Relaxed structures: BaLa2Co

In BaLa2Co, every Co atom was replaced by Fe, Cu, Ir or Pt. Each began in the structure of BaLa2Co, and the atoms and the lattice relaxed within its symmetry.

BaLa2Co (R-3m), relaxed in AM05 (VASP):
{"group": "R-3m", "cell": {"a": 4.047, "c": 29.828}, "sites": [["Ba", "3a", 0, 0, 0], ["Co", "3b", 0, 0, 0.5], ["La", "6c", 0, 0, 0.2147]]}

BaLa2Co (R-3m), relaxed in TM (VASP):
{"group": "R-3m", "cell": {"a": 4.075, "c": 29.959}, "sites": [["Ba", "3a", 0, 0, 0], ["Co", "3b", 0, 0, 0.5], ["La", "6c", 0, 0, 0.2152]]}

BaLa2Co (R-3m), relaxed in HSE06 (our DFT code):
{"group": "R-3m", "cell": {"a": 4.15, "c": 30.688}, "sites": [["Ba", "3a", 0, 0, 0], ["Co", "3b", 0, 0, 0.5], ["La", "6c", 0, 0, 0.213]]}

BaLa2Co (R-3m), relaxed in vdW-DF-cx (SIESTA):
{"group": "R-3m", "cell": {"a": 3.994, "c": 28.724}, "sites": [["Ba", "3a", 0, 0, 0], ["Co", "3b", 0, 0, 0.5], ["La", "6c", 0, 0, 0.2178]]}

BaLa2Fe (R-3m), unstable to distortion according to a learned potential, relaxed in r2SCAN (our DFT code):
{"group": "R-3m", "cell": {"a": 4.169, "c": 29.46}, "sites": [["Ba", "3a", 0, 0, 0], ["Fe", "3b", 0, 0, 0.5], ["La", "6c", 0, 0, 0.2133]]}

BaLa2Fe (R-3m), unstable to distortion according to a learned potential, relaxed in vdW-DF-cx (SIESTA):
{"group": "R-3m", "cell": {"a": 3.99, "c": 28.516}, "sites": [["Ba", "3a", 0, 0, 0], ["Fe", "3b", 0, 0, 0.5], ["La", "6c", 0, 0, 0.2176]]}

BaLa2Cu (R-3m), unstable to distortion according to a learned potential, relaxed in r2SCAN (our DFT code):
{"group": "R-3m", "cell": {"a": 4.055, "c": 32.489}, "sites": [["Ba", "3a", 0, 0, 0], ["Cu", "3b", 0, 0, 0.5], ["La", "6c", 0, 0, 0.2223]]}

BaLa2Cu (R-3m), unstable to distortion according to a learned potential, relaxed in vdW-DF-cx (SIESTA):
{"group": "R-3m", "cell": {"a": 3.905, "c": 30.882}, "sites": [["Ba", "3a", 0, 0, 0], ["Cu", "3b", 0, 0, 0.5], ["La", "6c", 0, 0, 0.2262]]}

BaLa2Ir (R-3m), relaxed in vdW-DF-cx (SIESTA):
{"group": "R-3m", "cell": {"a": 4.174, "c": 28.926}, "sites": [["Ba", "3a", 0, 0, 0], ["Ir", "3b", 0, 0, 0.5], ["La", "6c", 0, 0, 0.2186]]}

BaLa2Pt (R-3m), relaxed in AM05 (VASP):
{"group": "R-3m", "cell": {"a": 4.239, "c": 30.246}, "sites": [["Ba", "3a", 0, 0, 0], ["La", "6c", 0, 0, 0.2179], ["Pt", "3b", 0, 0, 0.5]]}

BaLa2Pt (R-3m), relaxed in TM (VASP):
{"group": "R-3m", "cell": {"a": 4.25, "c": 30.442}, "sites": [["Ba", "3a", 0, 0, 0], ["La", "6c", 0, 0, 0.2184], ["Pt", "3b", 0, 0, 0.5]]}

BaLa2Pt (R-3m), relaxed in HSE06 (our DFT code):
{"group": "R-3m", "cell": {"a": 4.337, "c": 31.663}, "sites": [["Ba", "3a", 0, 0, 0], ["La", "6c", 0, 0, 0.2152], ["Pt", "3b", 0, 0, 0.5]]}

BaLa2Pt (R-3m), relaxed in vdW-DF-cx (SIESTA):
{"group": "R-3m", "cell": {"a": 4.168, "c": 29.325}, "sites": [["Ba", "3a", 0, 0, 0], ["La", "6c", 0, 0, 0.2214], ["Pt", "3b", 0, 0, 0.5]]}

BaLa2Ir (R-3m), held on the lattice of BaLa2Co, relaxed in PBEsol (our DFT code):
{"group": "R-3m", "cell": {"a": 4.033, "c": 29.578}, "sites": [["Ba", "3a", 0, 0, 0], ["Ir", "3b", 0, 0, 0.5], ["La", "6c", 0, 0, 0.2194]]}

BaLa2Ir (R-3m), held on the lattice of BaLa2Co, relaxed in r2SCAN (our DFT code):
{"group": "R-3m", "cell": {"a": 4.136, "c": 30.48}, "sites": [["Ba", "3a", 0, 0, 0], ["Ir", "3b", 0, 0, 0.5], ["La", "6c", 0, 0, 0.2171]]}

BaLa2Ir (R-3m), held on the lattice of BaLa2Co, relaxed in vdW-DF-cx (SIESTA):
{"group": "R-3m", "cell": {"a": 3.994, "c": 28.734}, "sites": [["Ba", "3a", 0, 0, 0], ["Ir", "3b", 0, 0, 0.5], ["La", "6c", 0, 0, 0.222]]}
